Relaxed structures: Ni3In2Bi2

Films of Ni3In2Bi2 with (001) faces were cut to different thicknesses. Each has the bulk's composition, and bare surfaces. Indices refer to the conventional cell of the ordered crystal (C2/m). The in-plane lattice was held at the bulk's, and all atoms relaxed.

Ni3In2Bi2 (C2/m), relaxed in r2SCAN (VASP):
{"group": "C2/m", "cell": {"a": 12.782, "b": 4.133, "c": 5.469, "beta": 108.52}, "sites": [["Bi", "4i", 0.1575, 0, 0.7884], ["In", "4i", 0.0898, 0.5, 0.2741], ["Ni", "2a", 0, 0, 0], ["Ni", "4i", 0.2272, 0, 0.3252]]}

The (001) surface of Ni3In2Bi2 (C2/m), 5.1 Å film, relaxed in r2SCAN (VASP):
7
Lattice="4.132 0 0 -2.066 6.3902 0 0 0 16.3716" pbc="T T F"
Bi 0 0.352 6.404
In 0 3.423 7.308
Ni 2.066 1.822 7.456
Ni 2.066 4.708 8.186
Ni 0 1.203 8.916
In 0 5.993 9.064
Bi 2.066 2.674 9.967

The (001) surface of Ni3In2Bi2 (C2/m), 10.2 Å film, relaxed in r2SCAN (VASP):
14
Lattice="4.132 0 0 -2.066 6.3902 0 0 0 21.4885" pbc="T T F"
In 0 4.113 6.713
Ni 2.066 2.557 6.875
Bi 0 0.905 7.018
Ni 2.066 4.899 7.997
In 0 5.617 9.41
Bi 2.066 2.561 9.455
Ni 0 0.84 9.766
Ni 2.066 0.503 11.723
Bi 2.066 5.172 12.034
In 0 2.116 12.079
Ni 2.066 2.834 13.492
Bi 2.066 0.438 14.47
Ni 2.066 5.176 14.613
In 0 3.62 14.775

The (001) surface of Ni3In2Bi2 (C2/m), 15.4 Å film, relaxed in r2SCAN (VASP):
21
Lattice="4.132 0 0 -2.066 6.3902 0 0 0 26.6055" pbc="T T F"
In 0 4.086 6.688
Ni 2.066 2.53 6.829
Bi 0 0.865 6.98
Ni 2.066 4.871 8.006
Bi 2.066 2.534 9.397
In 0 5.579 9.423
Ni 0 0.797 9.742
Ni 2.066 0.651 11.627
In 0 2.321 11.919
Bi 2.066 5.404 12.188
Ni 2.066 3.025 13.303
Bi 2.066 0.646 14.418
In 0 3.73 14.686
Ni 2.066 5.399 14.979
Ni 0 5.253 16.864
In 0 0.472 17.182
Bi 2.066 3.517 17.208
Ni 2.066 1.179 18.599
Bi 0 5.186 19.625
Ni 2.066 3.52 19.777
In 0 1.965 19.917
